Relaxed structures: Sc4InGeC2

Films of Sc4InGeC2 with (11-20) faces were cut to different thicknesses. Each has the bulk's composition, and bare surfaces. Indices refer to the conventional cell of the ordered crystal (P-6m2). The in-plane lattice was held at the bulk's, and all atoms relaxed.

The (11-20) surface of Sc4InGeC2 (P-6m2), 4.9 Å film, relaxed in r2SCAN:
24
Lattice="14.6303 0 0 0 5.7743 0 0 0 16.2975" pbc="T T F"
Sc 2.522 0.735 6.589
Sc 12.109 0.735 6.589
Sc 4.995 3.056 6.576
Sc 9.635 3.056 6.576
C 3.799 4.818 6.645
C 10.831 4.818 6.645
In 0 2.597 6.651
Ge 7.315 1.502 6.844
Sc 5.104 0.064 8.149
Sc 9.526 0.064 8.149
C 3.773 1.92 8.149
C 10.857 1.92 8.149
Sc 2.555 3.82 8.149
Ge 7.315 3.766 8.149
Sc 12.075 3.82 8.149
In 0 5.508 8.149
Ge 7.315 1.502 9.453
In 0 2.597 9.647
Sc 2.522 0.735 9.709
Sc 12.109 0.735 9.709
Sc 4.995 3.056 9.721
Sc 9.635 3.056 9.721
C 3.799 4.818 9.653
C 10.831 4.818 9.653

The (11-20) surface of Sc4InGeC2 (P-6m2), 4.9 Å film, relaxed in PBEsol:
24
Lattice="14.5599 0 0 0 5.7112 0 0 0 16.2975" pbc="T T F"
Sc 2.518 0.749 6.599
Sc 12.042 0.749 6.599
Sc 4.981 3.008 6.591
Sc 9.579 3.008 6.591
In 0 2.596 6.653
C 3.777 4.761 6.659
C 10.783 4.761 6.659
Ge 7.28 1.441 6.852
Sc 5.078 0.051 8.149
Sc 9.482 0.051 8.149
C 3.756 1.897 8.149
C 10.804 1.897 8.149
Ge 7.28 3.742 8.149
Sc 2.543 3.787 8.149
Sc 12.017 3.787 8.149
In 0 5.469 8.149
Ge 7.28 1.441 9.445
In 0 2.596 9.644
C 3.777 4.761 9.639
C 10.783 4.761 9.639
Sc 2.518 0.749 9.698
Sc 12.042 0.749 9.698
Sc 4.981 3.008 9.706
Sc 9.579 3.008 9.706

The (11-20) surface of Sc4InGeC2 (P-6m2), 6.6 Å film, relaxed in r2SCAN:
32
Lattice="14.6303 0 0 0 5.7743 0 0 0 17.9462" pbc="T T F"
Sc 2.591 0.749 6.556
Sc 12.039 0.749 6.556
Sc 5.04 3.051 6.594
Sc 9.591 3.051 6.594
C 3.817 4.807 6.748
C 10.814 4.807 6.748
In 0 2.555 6.845
Ge 7.315 1.581 7.334
C 3.792 1.904 7.96
C 10.838 1.904 7.96
Ge 7.315 4.007 7.981
In 0 5.524 8.008
Sc 5.113 0.043 8.146
Sc 9.517 0.043 8.146
Sc 2.579 3.786 8.18
Sc 12.051 3.786 8.18
Sc 2.579 0.898 9.767
Sc 12.051 0.898 9.767
Sc 5.113 2.93 9.801
Sc 9.517 2.93 9.801
In 0 2.636 9.938
Ge 7.315 1.12 9.965
C 3.792 4.791 9.986
C 10.838 4.791 9.986
Ge 7.315 4.468 10.612
In 0 5.442 11.101
C 3.817 1.92 11.198
C 10.814 1.92 11.198
Sc 5.04 0.164 11.352
Sc 9.591 0.164 11.352
Sc 2.591 3.636 11.39
Sc 12.039 3.636 11.39

The (11-20) surface of Sc4InGeC2 (P-6m2), 6.6 Å film, relaxed in PBEsol:
32
Lattice="14.5599 0 0 0 5.7112 0 0 0 17.9462" pbc="T T F"
Sc 2.586 0.753 6.573
Sc 11.974 0.753 6.573
Sc 5.021 3.008 6.608
Sc 9.538 3.008 6.608
C 3.797 4.753 6.767
C 10.763 4.753 6.767
In 0 2.544 6.888
Ge 7.28 1.541 7.347
C 3.778 1.881 7.975
C 10.782 1.881 7.975
Ge 7.28 3.977 7.973
In 0 5.468 7.998
Sc 5.089 0.031 8.173
Sc 9.471 0.031 8.173
Sc 2.571 3.75 8.197
Sc 11.989 3.75 8.197
Sc 2.571 0.895 9.749
Sc 11.989 0.895 9.749
Sc 5.089 2.886 9.773
Sc 9.471 2.886 9.773
In 0 2.612 9.948
Ge 7.28 1.121 9.973
C 3.778 4.737 9.971
C 10.782 4.737 9.971
Ge 7.28 4.396 10.599
In 0 5.399 11.058
C 3.797 1.897 11.179
C 10.763 1.897 11.179
Sc 5.021 0.153 11.339
Sc 9.538 0.153 11.339
Sc 2.586 3.609 11.373
Sc 11.974 3.609 11.373

The (11-20) surface of Sc4InGeC2 (P-6m2), 8.2 Å film, relaxed in r2SCAN:
40
Lattice="14.6303 0 0 0 5.7743 0 0 0 19.5949" pbc="T T F"
Sc 5.048 3.065 6.543
Sc 9.582 3.065 6.543
Sc 2.562 0.773 6.59
Sc 12.068 0.773 6.59
C 3.787 4.817 6.622
C 10.843 4.817 6.622
In 0 2.62 6.78
Ge 7.315 1.631 7.373
Ge 7.315 4.089 7.776
C 3.809 1.91 8.04
C 10.822 1.91 8.04
Sc 5.084 0.022 8.086
Sc 9.546 0.022 8.086
Sc 2.624 3.822 8.146
Sc 12.006 3.822 8.146
In 0 5.602 8.232
Ge 7.315 0.392 9.797
Sc 2.659 0.934 9.797
Sc 11.971 0.934 9.797
In 0 2.77 9.797
Sc 5.189 2.899 9.797
Sc 9.441 2.899 9.797
C 3.867 4.759 9.797
C 10.763 4.759 9.797
Sc 2.624 3.822 11.449
Sc 12.006 3.822 11.449
In 0 5.602 11.363
Sc 5.084 0.022 11.509
Sc 9.546 0.022 11.509
C 3.809 1.91 11.555
C 10.822 1.91 11.555
Ge 7.315 4.089 11.819
Ge 7.315 1.631 12.222
In 0 2.62 12.815
Sc 2.562 0.773 13.005
Sc 12.068 0.773 13.005
C 3.787 4.817 12.973
C 10.843 4.817 12.973
Sc 5.048 3.065 13.052
Sc 9.582 3.065 13.052

The (11-20) surface of Sc4InGeC2 (P-6m2), 8.2 Å film, relaxed in PBEsol:
40
Lattice="14.5599 0 0 0 5.7112 0 0 0 19.5949" pbc="T T F"
Sc 2.556 0.777 6.612
Sc 12.004 0.777 6.612
Sc 5.026 3.016 6.571
Sc 9.534 3.016 6.571
C 3.765 4.761 6.647
C 10.795 4.761 6.647
In 0 2.606 6.823
Ge 7.28 1.591 7.395
Ge 7.28 4.056 7.8
Sc 5.053 0.013 8.111
Sc 9.507 0.013 8.111
C 3.792 1.889 8.051
C 10.768 1.889 8.051
Sc 2.612 3.785 8.168
Sc 11.948 3.785 8.168
In 0 5.555 8.239
Ge 7.28 0.388 9.797
Sc 2.647 0.935 9.797
Sc 11.913 0.935 9.797
In 0 2.745 9.797
Sc 5.175 2.852 9.797
Sc 9.385 2.852 9.797
C 3.847 4.709 9.797
C 10.713 4.709 9.797
Sc 2.612 3.785 11.427
Sc 11.948 3.785 11.427
In 0 5.555 11.356
Sc 5.053 0.013 11.484
Sc 9.507 0.013 11.484
C 3.792 1.889 11.544
C 10.768 1.889 11.544
Ge 7.28 4.056 11.795
Ge 7.28 1.591 12.2
In 0 2.606 12.772
C 3.765 4.761 12.948
C 10.795 4.761 12.948
Sc 2.556 0.777 12.983
Sc 12.004 0.777 12.983
Sc 5.026 3.016 13.024
Sc 9.534 3.016 13.024
